Computed properties of W2Si3C5 (P3m1)

The starting structure is that of SiC (P3m1), with 2/5 of the Si replaced by W in one ordered arrangement.

Method
We optimised the atoms and lattice with plane-wave PBEsol in VASP, keeping the symmetry. For comparison we relaxed it with the machine-learned potential PET-MAD-S 1.6.

Computing times, on virtual CPUs of a shared server
Method | k-points | One run
PBEsol (VASP) | 13×13×3 | not given
r2SCAN (Quantum ESPRESSO) | 13×13×3 | 6.7 min on 12 CPUs
PET-MAD-S 1.6 | n/a | under 1 s on 1 CPU
One run is the wall time to compute the 10-atom cell from scratch, at fixed geometry with those k-points, plus any analysis of its bands, orbitals and charges, which differs between methods.

The density of states is a broadened average over interpolated bands, and can be 20% or more from the value at the Fermi level itself. The formation energy's elemental references include diamond-cubic C.

Structure
The crystal is trigonal (P3m1). Its primitive cell in POSCAR format:
W2Si3C5
1.0
3.0837 0 0
-1.5418 2.6705 0
0 0 13.721
C Si W
5 3 2
Direct
0 0 0.9639
0.6667 0.3333 0.3302
0.3333 0.6667 0.148
0 0 0.5563
0.3333 0.6667 0.7408
0.3333 0.6667 0.008
0.6667 0.3333 0.1919
0.3333 0.6667 0.5978
0 0 0.4024
0 0 0.8108

Properties
Property | PBEsol | PET-MAD-S 1.6
Formation energy (eV/atom) | 0.201 | 0.126
Bulk modulus (GPa) | n/a | 232
Density of states within 0.4 eV of E_F (states/eV per atom) | 0.36 | n/a

Stability
At 0 K, PET-MAD-S 1.6 finds no imaginary vibration in a supercell of 40 atoms. In PBEsol it is unstable against its elements.